Crystal record: Hf2Ta3VC4 (C2)

This crystal was derived from TiV2C2 (Immm) by replacing Ti by Hf, then replacing 75% of the V by Ta in an ordered pattern.

r2SCAN: meta-GGA DFT (our DFT code), gave the structure
HISS+SOC: hybrid DFT (our DFT code), relaxed for itself
PBEsol: plane-wave DFT (our DFT code), relaxed for itself

Computing times, on virtual CPUs of a shared AMD EPYC server
Method | k-points | One run
r2SCAN (our DFT code) | 7×6×7 | 2.2 min on 1 CPU
PBEsol (our DFT code) | 7×6×7 | 84 s on 1 CPU
MS-B86bl (VASP) | 7×6×7 | not given
r2SCAN+D3(BJ) (our DFT code) | 7×6×7 | 86 s on 1 CPU
HISS+SOC (our DFT code) | 7×6×7 | 6.2 min on 16 CPUs
One run is the wall time to compute the 10-atom cell from scratch, at fixed geometry with those k-points, plus any analysis of its bands, orbitals and charges, which differs between methods.

The formation energy's elemental references include diamond-cubic C. HISS+SOC tends to make a metal's bands too wide and its moments too large, so a GGA is often nearer to measurement. HISS is a doubly range-separated hybrid on PBE, with exact exchange only at middle range. The density of states is a broadened average over interpolated bands, and can be 20% or more from the value at the Fermi level itself.

Formation energy (eV/atom): r2SCAN gives −0.786, PBEsol gives −0.721
Volume per atom (Å³): r2SCAN gives 13.32, HISS+SOC gives 13.11, PBEsol gives 13.09
Bulk modulus (GPa): PBEsol gives 222
Density of states within 0.4 eV of E_F (states/eV per atom): r2SCAN gives 0.32, HISS+SOC gives 0.25, PBEsol gives 0.34
Shear modulus (GPa): PBEsol gives 143

It has no band gap in r2SCAN, and the states at the Fermi level are mainly Ta d and V d. It has none in HISS+SOC either.

At 0 K, r2SCAN finds no imaginary vibration at the zone centre. Its r2SCAN energy of mixing from HfV2C2 and HfTa2C2 in the Immm structure is +19 meV/atom.

The crystal is monoclinic (C2). Its primitive cell in POSCAR format:
Hf2Ta3VC4
1.0
3.1816 4.2648 0
3.1821 -4.2652 0
-1.5908 -2.1324 -4.9082
C Hf Ta V
4 2 3 1
Direct
0.5767 0.757 0.6674
0.0907 0.243 0.6674
0.9199 0.7526 0.3365
0.4166 0.2474 0.3365
0.0005 0 0.001
0.5002 0.5 0.0003
0.1842 0.5 0.3683
0.6862 0 0.3725
0.8186 0.5 0.6371
0.3065 0 0.613